Relaxed structures: IrCo5Al6

In IrCo5Al6, one Co atom in 15 (site 1 of 3) was replaced by Ni or Cu. All runs used one cell of 36 atoms, in which the atoms and the lattice relaxed.

IrCo5Al6 (C2/m), relaxed in PBEsol:
{"group": "C2/m", "cell": {"a": 4.04, "b": 12.12, "c": 5.714, "beta": 90.03}, "sites": [["Al", "4i", 0.0001, 0.5, 0.7599], ["Al", "8j", 0, 0.1703, 0.2462], ["Co", "2a", 0, 0, 0], ["Co", "4g", 0, 0.3333, 0], ["Co", "4h", 0, 0.3332, 0.5], ["Ir", "2c", 0, 0, 0.5]]}

IrCo5Al6 (C2/m), relaxed in r2SCAN:
{"group": "C2/m", "cell": {"a": 4.042, "b": 12.127, "c": 5.719, "beta": 90.02}, "sites": [["Al", "4i", 0, 0.5, 0.7596], ["Al", "8j", 0, 0.1701, 0.2462], ["Co", "2a", 0, 0, 0], ["Co", "4g", 0, 0.3333, 0], ["Co", "4h", 0, 0.3328, 0.5], ["Ir", "2c", 0, 0, 0.5]]}

Ni substituting for Co (site 1 of 3) in IrCo5Al6 (C2/m), 1 in 15, spin-polarized, relaxed in PBEsol:
{"group": "C2/m", "cell": {"a": 12.11, "b": 12.146, "c": 6.994, "beta": 125.08}, "sites": [["Al", "4i", 0.08, 0.5, 0.92], ["Al", "4i", 0.0872, 0, 0.4156], ["Al", "4i", 0.2477, 0, 0.2552], ["Al", "8j", 0.0825, 0.1714, 0.9175], ["Al", "8j", 0.0849, 0.3297, 0.4155], ["Al", "8j", 0.2487, 0.3297, 0.2517], ["Co", "4g", 0, 0.3333, 0], ["Co", "4h", 0, 0.1665, 0.5], ["Co", "4i", 0.1667, 0.5, 0.3334], ["Co", "8j", 0.1663, 0.1665, 0.3329], ["Co", "8j", 0.1671, 0.3337, 0.8333], ["Ir", "2d", 0, 0.5, 0.5], ["Ir", "4i", 0.1664, 0, 0.8346], ["Ni", "2a", 0, 0, 0]]}

Ni substituting for Co (site 1 of 3) in IrCo5Al6 (C2/m), 1 in 15, spin-polarized, relaxed in r2SCAN (doubtful):
{"group": "C2/m", "cell": {"a": 12.064, "b": 12.248, "c": 6.991, "beta": 124.46}, "sites": [["Al", "4i", 0.08, 0.5, 0.9197], ["Al", "4i", 0.0872, 0, 0.4174], ["Al", "4i", 0.2486, 0, 0.2564], ["Al", "8j", 0.0827, 0.1718, 0.9172], ["Al", "8j", 0.0847, 0.3304, 0.4149], ["Al", "8j", 0.2486, 0.3303, 0.2511], ["Co", "4g", 0, 0.3333, 0], ["Co", "4h", 0, 0.1667, 0.5], ["Co", "4i", 0.1671, 0.5, 0.3327], ["Co", "8j", 0.1659, 0.1664, 0.3323], ["Co", "8j", 0.1672, 0.3338, 0.8329], ["Ir", "2d", 0, 0.5, 0.5], ["Ir", "4i", 0.1659, 0, 0.8356], ["Ni", "2a", 0, 0, 0]]}

Cu substituting for Co (site 1 of 3) in IrCo5Al6 (C2/m), 1 in 15, relaxed in PBEsol:
{"group": "C2/m", "cell": {"a": 12.155, "b": 12.145, "c": 7.017, "beta": 125.24}, "sites": [["Al", "4i", 0.08, 0.5, 0.2397], ["Al", "4i", 0.0878, 0, 0.757], ["Al", "4i", 0.2492, 0, 0.2416], ["Al", "8j", 0.0832, 0.1726, 0.2499], ["Al", "8j", 0.085, 0.3297, 0.7543], ["Al", "8j", 0.2487, 0.3298, 0.2451], ["Co", "4g", 0, 0.3333, 0], ["Co", "4h", 0, 0.1664, 0.5], ["Co", "4i", 0.1659, 0.5, 0.9982], ["Co", "8j", 0.1662, 0.1665, 0.9996], ["Co", "8j", 0.1673, 0.3341, 0.5013], ["Cu", "2a", 0, 0, 0], ["Ir", "2d", 0, 0.5, 0.5], ["Ir", "4i", 0.1669, 0, 0.4986]]}

Cu substituting for Co (site 1 of 3) in IrCo5Al6 (C2/m), 1 in 15, relaxed in r2SCAN:
{"group": "C2/m", "cell": {"a": 12.158, "b": 12.149, "c": 7.024, "beta": 125.23}, "sites": [["Al", "4i", 0.08, 0.5, 0.24], ["Al", "4i", 0.0875, 0, 0.7575], ["Al", "4i", 0.2489, 0, 0.242], ["Al", "8j", 0.083, 0.1719, 0.2492], ["Al", "8j", 0.0851, 0.3298, 0.7543], ["Al", "8j", 0.2486, 0.3299, 0.2448], ["Co", "4g", 0, 0.3333, 0], ["Co", "4h", 0, 0.1669, 0.5], ["Co", "4i", 0.1657, 0.5, 0.9975], ["Co", "8j", 0.1666, 0.1668, 0.9997], ["Co", "8j", 0.1671, 0.3334, 0.5007], ["Cu", "2a", 0, 0, 0], ["Ir", "2d", 0, 0.5, 0.5], ["Ir", "4i", 0.1674, 0, 0.5005]]}
